Computed properties of Sc2InGaAl4O12 (P1)

This crystal was built from ScGaAl2O6 (Cm; itself made from Al2O3 by substitution) by replacing 50% of the Ga by In in an ordered pattern.

Structure relaxed by PBEsol in the program VASP. Also run on that structure: the hybrid r2SCANh (VASP). Relaxed separately: the machine-learned potential MACE-MPA-0.

Computing times, on virtual CPUs of a shared server
Method | k-points | One run
PBEsol (VASP) | 4×3×4 | 4.5 min on 2 CPUs
mBJ (VASP) | 4×3×4 | 3.2 min on 8 CPUs
r2SCANh (VASP) | 2×2×2 | 6.5 min on 12 CPUs
MACE-MPA-0 | n/a | under 1 s on 1 CPU
One run is the wall time to compute the 20-atom cell from scratch, at fixed geometry with those k-points, plus any analysis of its bands, orbitals and charges, which differs between methods.

The crystal is triclinic (P1). Its primitive cell in POSCAR format:
Sc2InGaAl4O12
1.0
-0.0009 -6.2137 -0.0016
6.2767 1.5543 0.1174
-1.3441 3.1082 5.6621
O Al Sc In Ga
12 4 2 1 1
Direct
0.1289 0.3132 0.092
0.6157 0.3098 0.0864
0.3586 0.6911 0.9087
0.8951 0.6868 0.9098
0.3739 0.9667 0.2622
0.8604 0.9651 0.2395
0.1234 0.0218 0.7415
0.6381 0.0418 0.7508
0.1166 0.662 0.4291
0.6445 0.6604 0.4308
0.3644 0.3339 0.5709
0.8812 0.3505 0.5788
0.4335 0.1723 0.7889
0.9453 0.1826 0.7917
0.0609 0.8224 0.2081
0.5586 0.82 0.2088
0.9784 0.3075 0.3061
0.4867 0.3061 0.3171
0.519 0.6933 0.6909
0.0168 0.6928 0.688

At 0 K, MACE-MPA-0 finds no imaginary vibration at the zone centre.

Property | Method and value
Band gap (eV) | PBEsol gives 3.54, r2SCANh gives 5.24
Formation energy (eV/atom) | PBEsol gives −2.884, MACE-MPA-0 gives −2.948
Volume per atom (Å³) | PBEsol gives 11.09, MACE-MPA-0 gives 11.42
Bulk modulus (GPa) | MACE-MPA-0 gives 155
Harmonic-mean electron mass (m_e) | PBEsol gives 0.378

In PBEsol the gap is indirect; the valence edge is mainly O p.